Relaxed structures: K4CdAs2

In K4CdAs2, every As atom was replaced by P or Bi. Each began in the structure of K4CdAs2, and the atoms and the lattice relaxed within its symmetry.

K4CdAs2 (R-3m), relaxed in PBEsol (VASP):
{"group": "R-3m", "cell": {"a": 5.737, "c": 27.64}, "sites": [["As", "6c", 0, 0, 0.0897], ["Cd", "3a", 0, 0, 0], ["K", "6c", 0, 0, 0.2081], ["K", "6c", 0, 0, 0.3914]]}

K4CdAs2 (R-3m), relaxed in LDA (ABINIT):
{"group": "R-3m", "cell": {"a": 5.605, "c": 27.137}, "sites": [["As", "6c", 0, 0, 0.0901], ["Cd", "3a", 0, 0, 0], ["K", "6c", 0, 0, 0.2079], ["K", "6c", 0, 0, 0.3912]]}

K4CdAs2 (R-3m), relaxed in WC (SIESTA):
{"group": "R-3m", "cell": {"a": 5.75, "c": 27.609}, "sites": [["As", "6c", 0, 0, 0.0905], ["Cd", "3a", 0, 0, 0], ["K", "6c", 0, 0, 0.2088], ["K", "6c", 0, 0, 0.3919]]}

K4CdP2 (R-3m), relaxed in PBEsol (VASP):
{"group": "R-3m", "cell": {"a": 5.63, "c": 26.868}, "sites": [["Cd", "3a", 0, 0, 0], ["K", "6c", 0, 0, 0.2079], ["K", "6c", 0, 0, 0.3929], ["P", "6c", 0, 0, 0.0889]]}

K4CdP2 (R-3m), relaxed in WC (SIESTA):
{"group": "R-3m", "cell": {"a": 5.645, "c": 26.856}, "sites": [["Cd", "3a", 0, 0, 0], ["K", "6c", 0, 0, 0.2086], ["K", "6c", 0, 0, 0.393], ["P", "6c", 0, 0, 0.0895]]}

K4CdBi2 (R-3m), relaxed in LDA (ABINIT):
{"group": "R-3m", "cell": {"a": 5.938, "c": 29.433}, "sites": [["Bi", "6c", 0, 0, 0.0914], ["Cd", "3a", 0, 0, 0], ["K", "6c", 0, 0, 0.2087], ["K", "6c", 0, 0, 0.3868]]}

K4CdBi2 (R-3m), relaxed in WC (SIESTA):
{"group": "R-3m", "cell": {"a": 6.081, "c": 29.89}, "sites": [["Bi", "6c", 0, 0, 0.0918], ["Cd", "3a", 0, 0, 0], ["K", "6c", 0, 0, 0.2104], ["K", "6c", 0, 0, 0.3865]]}

K4CdP2 (R-3m), held on the lattice of K4CdAs2, relaxed in PBEsol (VASP):
{"group": "R-3m", "cell": {"a": 5.737, "c": 27.638}, "sites": [["Cd", "3a", 0, 0, 0], ["K", "6c", 0, 0, 0.2073], ["K", "6c", 0, 0, 0.3923], ["P", "6c", 0, 0, 0.0872]]}

K4CdP2 (R-3m), held on the lattice of K4CdAs2, relaxed in LDA (ABINIT):
{"group": "R-3m", "cell": {"a": 5.604, "c": 27.138}, "sites": [["Cd", "3a", 0, 0, 0], ["K", "6c", 0, 0, 0.2071], ["K", "6c", 0, 0, 0.3921], ["P", "6c", 0, 0, 0.0877]]}

K4CdP2 (R-3m), held on the lattice of K4CdAs2, relaxed in WC (SIESTA):
{"group": "R-3m", "cell": {"a": 5.75, "c": 27.609}, "sites": [["Cd", "3a", 0, 0, 0], ["K", "6c", 0, 0, 0.2081], ["K", "6c", 0, 0, 0.3921], ["P", "6c", 0, 0, 0.0878]]}
